Relaxed structures: Sc6SiSe5

The outermost plane of Sc on both faces of a (010) film of Sc6SiSe5 was replaced by Al, Fe or Y. The film has 24 atoms in its cell. They relaxed, at the in-plane lattice that an earlier step gave it.

A (010) film of Sc6SiSe5, about 12 Å thick ({110} on the underlying cubic axes), relaxed in PBEsol:
24
Lattice="6.6264 -0.0024 0 -2.1972 6.2335 0 0 0 22.6354" pbc="T T F"
Se 0 0 6.411
Se 2.215 3.116 6.414
Sc 4.453 1.599 6.809
Sc -0.024 4.632 6.809
Sc 1.043 1.607 8.357
Sc 3.386 4.624 8.357
Se 3.313 -0.001 8.497
Si -1.099 3.117 8.505
Se 0 0 10.319
Sc 4.453 1.617 10.322
Sc -0.024 4.615 10.322
Se 2.215 3.116 10.363
Se 3.313 -0.001 12.272
Sc 1.075 1.498 12.314
Se -1.099 3.117 12.316
Sc 3.355 4.733 12.314
Si 0 0 14.131
Se 2.215 3.116 14.138
Sc 4.485 1.507 14.278
Sc -0.056 4.724 14.278
Sc 1.075 1.515 15.826
Sc 3.354 4.716 15.826
Se 3.313 -0.001 16.222
Se -1.099 3.117 16.225

A (010) film of Sc6SiSe5, about 12 Å thick ({110} on the underlying cubic axes), with Al for the outermost Sc, relaxed in PBEsol:
24
Lattice="6.6264 -0.0024 0 -2.1972 6.2335 0 0 0 22.8152" pbc="T T F"
Se 0 0 6.554
Se 2.215 3.116 6.556
Al 4.523 1.698 6.866
Al -0.094 4.533 6.866
Sc 1.055 1.597 8.437
Sc 3.375 4.634 8.437
Se 3.313 -0.001 8.465
Si -1.099 3.117 8.615
Se 0 0 10.404
Se 2.215 3.116 10.44
Sc 4.441 1.592 10.456
Sc -0.012 4.639 10.456
Se 3.313 -0.001 12.375
Sc 1.086 1.522 12.36
Se -1.099 3.117 12.411
Sc 3.343 4.709 12.36
Si 0 0 14.2
Sc 4.473 1.518 14.379
Se 2.215 3.116 14.351
Sc -0.044 4.714 14.379
Al 1.005 1.416 15.95
Al 3.424 4.815 15.95
Se 3.313 -0.001 16.259
Se -1.099 3.117 16.261

A (010) film of Sc6SiSe5, about 12 Å thick ({110} on the underlying cubic axes), with Fe for the outermost Sc, spin-polarized, relaxed in PBEsol:
24
Lattice="6.6264 -0.0024 0 -2.1972 6.2335 0 0 0 22.8152" pbc="T T F"
Se 0 0 6.573
Se 2.215 3.116 6.572
Fe 4.446 1.623 7.317
Fe -0.016 4.608 7.317
Sc 1.036 1.607 8.321
Sc 3.393 4.624 8.321
Se 3.313 -0.001 8.569
Si -1.099 3.117 8.574
Se 0 0 10.426
Sc 4.452 1.617 10.352
Sc -0.023 4.614 10.352
Se 2.215 3.116 10.47
Se 3.313 -0.001 12.345
Se -1.099 3.117 12.389
Sc 1.075 1.497 12.464
Sc 3.354 4.734 12.464
Si 0 0 14.241
Se 2.215 3.116 14.247
Sc 4.492 1.507 14.494
Sc -0.063 4.724 14.494
Fe 1.082 1.491 15.499
Fe 3.347 4.74 15.499
Se 3.313 -0.001 16.243
Se -1.099 3.117 16.242

A (010) film of Sc6SiSe5, about 12 Å thick ({110} on the underlying cubic axes), with Y for the outermost Sc, relaxed in PBEsol:
24
Lattice="6.6264 -0.0024 0 -2.1972 6.2335 0 0 0 22.8152" pbc="T T F"
Se 0 0 6.413
Se 2.215 3.116 6.414
Y 4.419 1.553 6.742
Y 0.01 4.678 6.742
Sc 1.052 1.606 8.429
Sc 3.378 4.625 8.429
Si -1.099 3.117 8.596
Se 3.313 -0.001 8.673
Se 0 0 10.38
Sc 4.462 1.63 10.433
Se 2.215 3.116 10.432
Sc -0.033 4.602 10.433
Se 3.313 -0.001 12.383
Sc 1.066 1.485 12.383
Se -1.099 3.117 12.435
Sc 3.364 4.746 12.383
Se 2.215 3.116 14.142
Si 0 0 14.219
Sc 4.476 1.508 14.386
Sc -0.047 4.723 14.386
Y 1.108 1.562 16.073
Y 3.321 4.669 16.073
Se 3.313 -0.001 16.402
Se -1.099 3.117 16.402
